Relaxed structures: In2AuSb3

In In2AuSb3, every Au atom was replaced by B or Al. Each began in the structure of In2AuSb3, and the atoms and the lattice relaxed within its symmetry.

In2AuSb3 (P-3m1), relaxed in revPBE+D3(BJ) (VASP):
{"group": "P-3m1", "cell": {"a": 4.198, "c": 10.057}, "sites": [["Au", "1a", 0, 0, 0], ["In", "2d", "1/3", "2/3", 0.3289], ["Sb", "1b", 0, 0, 0.5], ["Sb", "2d", "1/3", "2/3", 0.8604]]}

In2AuSb3 (P-3m1), relaxed in r2SCAN+SOC (our DFT code):
{"group": "P-3m1", "cell": {"a": 4.248, "c": 10.232}, "sites": [["Au", "1a", 0, 0, 0], ["In", "2d", "1/3", "2/3", 0.3327], ["Sb", "1b", 0, 0, 0.5], ["Sb", "2d", "1/3", "2/3", 0.8652]]}

In2BSb3 (P-3m1), unstable to distortion according to a learned potential, relaxed in PBEsol (our DFT code):
{"group": "P-3m1", "cell": {"a": 3.393, "c": 14.12}, "sites": [["B", "1a", 0, 0, 0], ["In", "2d", "1/3", "2/3", 0.3067], ["Sb", "1b", 0, 0, 0.5], ["Sb", "2d", "1/3", "2/3", 0.8994]]}

In2BSb3 (P-3m1), unstable to distortion according to a learned potential, relaxed in revPBE+D3(BJ) (VASP):
{"group": "P-3m1", "cell": {"a": 3.372, "c": 13.994}, "sites": [["B", "1a", 0, 0, 0], ["In", "2d", "1/3", "2/3", 0.3051], ["Sb", "1b", 0, 0, 0.5], ["Sb", "2d", "1/3", "2/3", 0.8979]]}

In2BSb3 (P-3m1), unstable to distortion according to a learned potential, relaxed in r2SCAN+SOC (our DFT code):
{"group": "P-3m1", "cell": {"a": 3.435, "c": 14.42}, "sites": [["B", "1a", 0, 0, 0], ["In", "2d", "1/3", "2/3", 0.3087], ["Sb", "1b", 0, 0, 0.5], ["Sb", "2d", "1/3", "2/3", 0.9022]]}

In2AlSb3 (P-3m1), unstable to distortion according to a learned potential, relaxed in PBEsol (our DFT code):
{"group": "P-3m1", "cell": {"a": 4.21, "c": 10.16}, "sites": [["Al", "1a", 0, 0, 0], ["In", "2d", "1/3", "2/3", 0.3273], ["Sb", "1b", 0, 0, 0.5], ["Sb", "2d", "1/3", "2/3", 0.8537]]}

In2AlSb3 (P-3m1), unstable to distortion according to a learned potential, relaxed in r2SCAN+SOC (our DFT code):
{"group": "P-3m1", "cell": {"a": 4.234, "c": 10.3}, "sites": [["Al", "1a", 0, 0, 0], ["In", "2d", "1/3", "2/3", 0.3284], ["Sb", "1b", 0, 0, 0.5], ["Sb", "2d", "1/3", "2/3", 0.8529]]}
